Nb6TaMo4Ti (Immm)

Nb6TaMo4Ti was derived from Nb6Mo5Al (Immm) by replacing Al by Ti, then replacing 20% of the Mo by Ta in an ordered pattern.

Method
VASP relaxed the cell in r2SCAN, with PBE PAW potentials (Ti_sv, Nb_sv, Mo_sv, Ta_pv), a 450 eV cutoff, Gaussian smearing of 0.1 eV. A copy was also relaxed with PBEsol (VASP) and the machine-learned potential MACE-MPA-0.

Computing times, on virtual CPUs of a shared AMD EPYC server
Method | k-points | One run
r2SCAN (VASP) | 7×7×7 | not given
r2SCAN (GPAW) | 7×7×7 | 21 min on 8 CPUs
PBEsol (VASP) | 7×7×7 | not given
MACE-MPA-0 | n/a | under 1 s on 1 CPU
One run is the wall time to compute the 12-atom cell from scratch, at fixed geometry with those k-points, plus any analysis of its bands, orbitals and charges, which differs between methods.

The density of states is a broadened average over interpolated bands, and can be 20% or more from the value at the Fermi level itself.

Structure
data_Nb6TaMo4Ti
_symmetry_space_group_name_H-M 'Immm'
_symmetry_Int_Tables_number 71
_cell_length_a 4.583
_cell_length_b 6.468
_cell_length_c 13.772
_cell_angle_alpha 90
_cell_angle_beta 90
_cell_angle_gamma 90
loop_
_atom_site_label
_atom_site_fract_x
_atom_site_fract_y
_atom_site_fract_z
Ti1 0 0 0.5
Nb1 0 0.2502 0
Nb2 0 0.2502 0.3286
Ta1 0.5 0 0
Mo1 0 0 0.166
Mo2 0 0.5 0.1637

Stability
At 0 K, MACE-MPA-0 finds no imaginary vibration in a supercell of 48 atoms.

Properties
Method | Formation energy (eV/atom) | Volume per atom (Å³) | Bulk modulus (GPa) | Density of states within 0.4 eV of E_F (states/eV per atom)
r2SCAN | −0.082 | 17.01 | n/a | 0.98
PBEsol | −0.082 | 16.56 | n/a | 1.01
MACE-MPA-0 | −0.074 | 17.10 | 212 | n/a

It has no band gap in r2SCAN, and the states at the Fermi level are mainly Nb d and Mo d.